Relaxed structures: Sc4BiS2

In Sc4BiS2, one Bi atom in 4 was replaced by As, Sn or Pb. All runs used one cell of 28 atoms, in which the atoms and the lattice relaxed.

Sc4BiS2 (P21/m), relaxed in HSE06:
{"group": "P2_1/m", "cell": {"a": 3.833, "b": 12.398, "c": 6.374, "beta": 107.5}, "sites": [["Bi", "2e", 0.1084, 0.25, 0.2161], ["S", "4f", 0.3679, 0.0575, 0.7356], ["Sc", "2a", 0, 0, 0], ["Sc", "2e", 0.4256, 0.25, 0.8504], ["Sc", "4f", 0.2598, 0.6141, 0.5202]]}

Sc4BiS2 (P21/m), relaxed in HSE12:
{"group": "P2_1/m", "cell": {"a": 3.828, "b": 12.377, "c": 6.37, "beta": 107.48}, "sites": [["Bi", "2e", 0.1084, 0.25, 0.216], ["S", "4f", 0.368, 0.0575, 0.7357], ["Sc", "2a", 0, 0, 0], ["Sc", "2e", 0.4259, 0.25, 0.8507], ["Sc", "4f", 0.2599, 0.6142, 0.5205]]}

As substituting for Bi in Sc4BiS2 (P21/m), 1 in 4, relaxed in r2SCAN:
28
Lattice="-1.9081 6.0581 0 7.6355 0.001 0 3.8177 0.0005 -12.3683" pbc="T T T"
Sc 3.807 0.026 -12.254
Sc 7.646 0.001 -12.314
S 7.633 4.404 -11.605
S 3.821 4.465 -11.617
Sc 5.645 2.846 -10.883
Sc 9.626 2.854 -10.888
As 3.806 1.322 -9.276
Bi 7.648 1.286 -9.276
Sc 3.66 5.322 -9.276
Sc 7.793 5.254 -9.276
Sc 5.645 2.846 -7.67
Sc 1.991 2.853 -7.664
S 7.633 4.404 -6.947
S 3.821 4.465 -6.935
Sc 3.807 0.026 -6.298
Sc 7.646 0.001 -6.238
S 1.911 1.594 -5.493
S 5.725 1.596 -5.504
Sc 3.818 3.159 -4.794
Sc 7.636 3.152 -4.79
Sc 1.909 0.922 -3.086
Sc 5.727 0.923 -3.098
Bi 1.909 4.749 -3.086
Bi 5.727 4.749 -3.098
Sc 0 3.158 -1.39
Sc 3.819 3.151 -1.394
S 1.908 1.596 -0.68
S 5.729 1.594 -0.691

As substituting for Bi in Sc4BiS2 (P21/m), 1 in 4, relaxed in PBEsol:
28
Lattice="-1.8915 5.9587 0 7.5681 0.0007 0 3.7841 0.0003 -12.2716" pbc="T T T"
Sc 3.771 0.007 -12.199
Sc 5.69 5.954 -12.229
S 7.565 4.331 -11.502
S 3.788 4.395 -11.518
Sc 5.6 2.802 -10.81
Sc 9.536 2.808 -10.816
As 3.774 1.332 -9.204
Bi 7.58 1.267 -9.204
Sc 3.614 5.242 -9.204
Sc 7.739 5.184 -9.204
Sc 1.968 2.807 -7.592
Sc 5.6 2.802 -7.597
S 7.565 4.331 -6.905
S 3.788 4.395 -6.889
Sc 3.771 0.007 -6.208
Sc 5.69 5.954 -6.179
S 5.673 1.567 -5.46
S 1.895 1.566 -5.446
Sc 3.784 3.108 -4.771
Sc 7.569 3.099 -4.771
Sc 1.892 0.913 -3.061
Sc 5.676 0.914 -3.074
Bi 1.892 4.657 -3.066
Bi 5.677 4.658 -3.07
Sc 0 3.108 -1.364
Sc 3.784 3.098 -1.364
S 1.889 1.567 -0.676
S 5.68 1.567 -0.69

As substituting for Bi in Sc4BiS2 (P21/m), 1 in 4, relaxed in HSE06:
28
Lattice="-1.9013 6.0401 0 7.6082 0.001 0 3.8041 0.0005 -12.3334" pbc="T T T"
Sc 7.619 0.005 -12.267
Sc 3.793 0.033 -12.204
S 7.607 4.39 -11.572
S 3.807 4.452 -11.583
Sc 5.627 2.835 -10.859
Sc 9.591 2.841 -10.865
As 3.792 1.315 -9.25
Bi 7.621 1.288 -9.25
Sc 7.76 5.231 -9.25
Sc 3.653 5.3 -9.25
Sc 1.983 2.84 -7.635
Sc 5.627 2.835 -7.641
S 7.607 4.39 -6.928
S 3.807 4.452 -6.917
Sc 3.793 0.033 -6.296
Sc 7.619 0.005 -6.233
S 1.904 1.587 -5.473
S 5.705 1.589 -5.486
Sc 7.609 3.146 -4.78
Sc 3.803 3.153 -4.785
Sc 1.902 0.919 -3.076
Sc 5.706 0.92 -3.09
Bi 1.902 4.734 -3.075
Bi 5.706 4.735 -3.091
Sc 3.805 3.146 -1.387
Sc -0.001 3.152 -1.382
S 1.901 1.589 -0.681
S 5.708 1.587 -0.694

Sn substituting for Bi in Sc4BiS2 (P21/m), 1 in 4, relaxed in r2SCAN:
28
Lattice="-1.9203 6.0909 0 7.6828 0.0005 0 3.8414 0.0002 -12.4359" pbc="T T T"
Sc 7.684 0.004 -12.414
Sc 3.84 0.041 -12.317
S 3.843 4.481 -11.728
S 7.681 4.461 -11.71
Sc 5.733 2.901 -10.981
Sc 9.631 2.899 -10.987
Sn 3.842 1.322 -9.327
Bi 7.68 1.298 -9.327
Sc 3.802 5.201 -9.327
Sc 7.723 5.221 -9.327
Sc 1.949 2.899 -7.667
Sc 5.733 2.901 -7.673
S 3.843 4.481 -6.926
S 7.681 4.461 -6.943
Sc 3.84 0.041 -6.337
Sc 7.684 0.004 -6.24
S 1.921 1.608 -5.51
S 5.762 1.61 -5.514
Sc 3.842 3.163 -4.792
Sc 7.684 3.168 -4.795
Sc 1.921 0.914 -3.107
Sc 5.763 0.914 -3.111
Bi 1.921 4.779 -3.101
Bi 5.763 4.78 -3.117
Sc 0.001 3.163 -1.426
Sc 3.842 3.168 -1.422
S 1.921 1.61 -0.704
S 5.763 1.608 -0.708

Sn substituting for Bi in Sc4BiS2 (P21/m), 1 in 4, relaxed in PBEsol:
28
Lattice="-1.9029 5.9884 0 7.6134 0.0005 0 3.8067 0.0003 -12.3414" pbc="T T T"
Sc 3.806 0.026 -12.26
Sc 7.614 0.002 -12.329
S 3.809 4.407 -11.631
S 7.612 4.39 -11.612
Sc 5.687 2.856 -10.916
Sc 9.54 2.854 -10.921
Sn 3.81 1.321 -9.256
Bi 7.61 1.289 -9.256
Sc 3.765 5.11 -9.256
Sc 7.657 5.139 -9.256
Sc 1.927 2.853 -7.591
Sc 5.687 2.856 -7.596
S 3.809 4.407 -6.881
S 7.612 4.39 -6.9
Sc 3.806 0.026 -6.252
Sc 7.614 0.002 -6.183
S 1.904 1.578 -5.464
S 5.71 1.581 -5.467
Sc 3.806 3.111 -4.772
Sc 7.615 3.115 -4.778
Sc 1.903 0.902 -3.084
Sc 5.71 0.903 -3.087
Bi 1.904 4.685 -3.081
Bi 5.711 4.685 -3.089
Sc -0.001 3.111 -1.399
Sc 3.808 3.114 -1.393
S 1.903 1.581 -0.704
S 5.711 1.578 -0.707

Sn substituting for Bi in Sc4BiS2 (P21/m), 1 in 4, relaxed in HSE06:
28
Lattice="-1.9146 6.0742 0 7.6606 0.0007 0 3.8303 0.0003 -12.3943" pbc="T T T"
Sc 7.662 0.005 -12.37
Sc 3.83 0.042 -12.276
S 7.659 4.447 -11.67
S 3.831 4.47 -11.688
Sc 9.606 2.889 -10.954
Sc 5.714 2.889 -10.947
Sn 3.83 1.31 -9.296
Bi 7.659 1.303 -9.296
Sc 3.803 5.185 -9.296
Sc 7.687 5.202 -9.296
Sc 1.946 2.888 -7.637
Sc 5.714 2.889 -7.644
S 7.659 4.447 -6.922
S 3.831 4.47 -6.904
Sc 3.83 0.042 -6.315
Sc 7.662 0.005 -6.222
S 1.916 1.603 -5.489
S 5.746 1.606 -5.492
Sc 3.832 3.159 -4.778
Sc 7.662 3.164 -4.782
Sc 1.916 0.912 -3.097
Sc 5.747 0.913 -3.1
Bi 1.916 4.768 -3.093
Bi 5.747 4.768 -3.104
Sc 0.001 3.159 -1.419
Sc 3.831 3.163 -1.415
S 1.916 1.605 -0.705
S 5.746 1.603 -0.708

Pb substituting for Bi in Sc4BiS2 (P21/m), 1 in 4, relaxed in r2SCAN:
28
Lattice="-1.9237 6.0952 0 7.6957 0.0003 0 3.8479 0.0001 -12.4377" pbc="T T T"
Sc 3.849 0.019 -12.387
Sc 7.695 0.003 -12.434
S 3.85 4.484 -11.733
S 7.694 4.474 -11.719
Sc 5.755 2.914 -10.991
Sc 9.636 2.914 -10.996
Pb 3.849 1.318 -9.328
Bi 7.693 1.304 -9.328
Sc 3.828 5.191 -9.328
Sc 7.715 5.214 -9.328
Sc 1.94 2.914 -7.661
Sc 5.755 2.914 -7.666
S 3.85 4.484 -6.923
S 7.694 4.474 -6.937
Sc 3.849 0.019 -6.269
Sc 7.695 0.003 -6.222
S 1.924 1.611 -5.511
S 5.772 1.614 -5.511
Sc 3.848 3.164 -4.79
Sc 7.696 3.169 -4.794
Sc 1.924 0.913 -3.109
Sc 5.772 0.913 -3.11
Bi 1.924 4.782 -3.108
Bi 5.772 4.782 -3.111
Sc 0 3.163 -1.429
Sc 3.848 3.169 -1.425
S 1.924 1.614 -0.707
S 5.772 1.612 -0.708

Pb substituting for Bi in Sc4BiS2 (P21/m), 1 in 4, relaxed in PBEsol:
28
Lattice="-1.9044 5.9968 0 7.6184 0.0003 0 3.8092 0.0001 -12.353" pbc="T T T"
Sc 3.811 0.009 -12.33
S 3.811 4.413 -11.647
S 7.617 4.407 -11.634
Sc 5.702 2.873 -10.94
Sc 9.534 2.872 -10.943
Pb 3.812 1.315 -9.265
Bi 7.614 1.297 -9.265
Sc 3.79 5.096 -9.265
Sc 7.638 5.125 -9.265
Sc 1.916 2.871 -7.586
Sc 5.702 2.873 -7.59
S 3.811 4.413 -6.882
S 7.617 4.407 -6.896
Sc 3.811 0.009 -6.199
Sc 7.617 0.002 -6.175
S 1.905 1.582 -5.467
S 5.714 1.586 -5.467
Sc 3.809 3.113 -4.773
Sc 7.62 3.118 -4.778
Sc 1.905 0.901 -3.088
Sc 5.714 0.901 -3.089
Bi 1.905 4.691 -3.088
Bi 5.714 4.691 -3.089
Sc -0.001 3.113 -1.404
Sc 3.81 3.118 -1.398
S 1.905 1.586 -0.71
S 5.714 1.583 -0.71
Sc 3.808 0.002 -0.002

Pb substituting for Bi in Sc4BiS2 (P21/m), 1 in 4, relaxed in HSE06:
28
Lattice="-1.9169 6.0825 0 7.6695 0.0006 0 3.8347 0.0003 -12.3944" pbc="T T T"
Sc 7.668 0.004 -12.391
Sc 3.837 0.02 -12.345
S 3.836 4.475 -11.691
S 7.668 4.464 -11.676
Sc 5.735 2.903 -10.954
Sc 9.604 2.904 -10.96
Pb 3.836 1.311 -9.296
Bi 7.667 1.302 -9.296
Sc 3.82 5.179 -9.296
Sc 7.683 5.201 -9.296
Sc 1.934 2.904 -7.632
Sc 5.735 2.903 -7.637
S 3.836 4.475 -6.901
S 7.668 4.464 -6.915
Sc 3.837 0.02 -6.246
Sc 7.668 0.004 -6.2
S 1.918 1.608 -5.489
S 5.753 1.612 -5.489
Sc 3.836 3.161 -4.775
Sc 7.67 3.167 -4.78
Sc 1.918 0.911 -3.098
Sc 5.753 0.912 -3.099
Bi 1.918 4.775 -3.098
Bi 5.753 4.775 -3.099
Sc 0.001 3.161 -1.422
Sc 3.835 3.167 -1.417
S 1.918 1.611 -0.708
S 5.753 1.609 -0.708

Pb substituting for Bi in Sc4BiS2 (P21/m), 1 in 4, relaxed in HSE12:
28
Lattice="-1.9143 6.0805 0 7.6594 0.0008 0 3.8297 0.0004 -12.3747" pbc="T T T"
Sc 7.658 0.004 -12.37
Sc 3.832 0.023 -12.32
S 3.831 4.474 -11.672
S 7.658 4.462 -11.658
Sc 5.725 2.9 -10.935
Sc 9.592 2.901 -10.941
Pb 3.83 1.306 -9.281
Bi 7.657 1.3 -9.281
Sc 3.816 5.179 -9.281
Sc 7.672 5.198 -9.281
Sc 1.933 2.9 -7.621
Sc 5.725 2.9 -7.627
S 3.831 4.474 -6.89
S 7.658 4.462 -6.904
Sc 3.832 0.023 -6.242
Sc 7.658 0.004 -6.192
S 1.915 1.608 -5.48
S 5.746 1.611 -5.48
Sc 3.831 3.162 -4.766
Sc 7.66 3.168 -4.77
Sc 1.916 0.911 -3.093
Sc 5.746 0.911 -3.094
Bi 1.916 4.776 -3.094
Bi 5.746 4.776 -3.094
Sc 0.002 3.162 -1.421
Sc 3.83 3.167 -1.418
S 1.916 1.611 -0.707
S 5.745 1.608 -0.707
